Relaxed structures: LuScTa2Se8

In LuScTa2Se8, every Sc atom was replaced by Al or Bi. Each began in the structure of LuScTa2Se8, and the atoms and the lattice relaxed within its symmetry.

LuAlTa2Se8 (Cm), held on the lattice of LuScTa2Se8, relaxed in PBE (VASP):
{"group": "Cm", "cell": {"a": 19.304, "b": 5.021, "c": 6.853, "beta": 93.28}, "sites": [["Al", "2a", 0.2333, 0, 0.5353], ["Lu", "2a", 0.2799, 0.5, 0.0897], ["Se", "2a", 0.0193, 0.5, 0.5913], ["Se", "2a", 0.1147, 0, 0.3685], ["Se", "2a", 0.1455, 0.5, 0.9384], ["Se", "2a", 0.217, 0.5, 0.4582], ["Se", "2a", 0.2751, 0, 0.8863], ["Se", "2a", 0.3458, 0, 0.3849], ["Se", "2a", 0.3879, 0.5, 0.8175], ["Se", "2a", 0.4781, 0, 0.0865], ["Ta", "2a", 0.0919, 0.5, 0.2459], ["Ta", "2a", 0.4115, 0, 0.7308]]}
